Crystal record: Bi3Sb3WO12 (R3)

Bi3Sb3WO12 was modelled from Bi6WO12 (R-3) by replacing 50% of the Bi by Sb in an ordered pattern.

Our DFT code relaxed the cell in r2SCAN, with our DFT code's soft PAW datasets, plane waves to 500 eV, Gaussian smearing of 0.02 eV. That geometry also served for the hybrid HSE06 (VASP). A copy was also relaxed with PBEsol (our DFT code).

Computing times, on virtual CPUs of a shared AMD EPYC server
Method | k-points | One run
r2SCAN (our DFT code) | 3×3×3 | 56 s on 1 CPU
PBEsol (our DFT code) | 3×3×3 | 37 s on 1 CPU
r2SCAN+D3(BJ) (our DFT code) | 3×3×3 | 32 s on 1 CPU
MS0 (VASP) | 3×3×3 | not given
DSH (VASP) | 2×2×2 | not given
HSE06 (VASP) | 2×2×2 | not given
One run is the wall time to compute the 19-atom cell from scratch, at fixed geometry with those k-points, plus any analysis of its bands, orbitals and charges, which differs between methods. One run of DSH (VASP) leaves out the run for its permittivity.

Spin-orbit coupling is left out of the properties listed below, though the crystal holds Bi, Sb and W.

Method | Band gap (eV) | Formation energy (eV/atom) | Volume per atom (Å³) | Mean static permittivity
r2SCAN | 2.71 | −1.546 | 15.86 | 26.9
HSE06 | 3.41 | n/a | n/a | n/a
PBEsol | 2.12 | −1.490 | 15.07 | 39.3

In r2SCAN the gap is indirect; the valence edge is mainly O p.

At 0 K, r2SCAN finds no imaginary vibration at the zone centre. Its r2SCAN energy of mixing from Bi6WO12 and Sb6WO12 in the R-3 structure is +9 meV/atom.

The crystal is trigonal (R3). Its primitive cell in extended XYZ format, in Å:
19
Lattice="3.0602 5.3004 3.0967 -6.1204 0 3.0967 3.0602 -5.3004 3.0967" pbc="T T T"
O -1.535 0.364 1.148
O -1.561 4.8 5.144
O 1.083 1.147 1.148
O 4.938 -1.048 5.144
O 0.452 -1.512 1.148
O -3.376 -3.752 5.144
O -1.776 0.57 5.756
O 1.662 -0.566 3.511
O 1.382 1.253 5.756
O -1.321 -1.156 3.511
O 0.395 -1.823 5.756
O -0.341 1.722 3.511
W 0 0 9.272
Sb -2.004 0.693 3.063
Sb 1.602 1.389 3.063
Sb 0.402 -2.082 3.063
Bi 2.132 -0.663 6.159
Bi -1.64 -1.515 6.159
Bi -0.492 2.178 6.159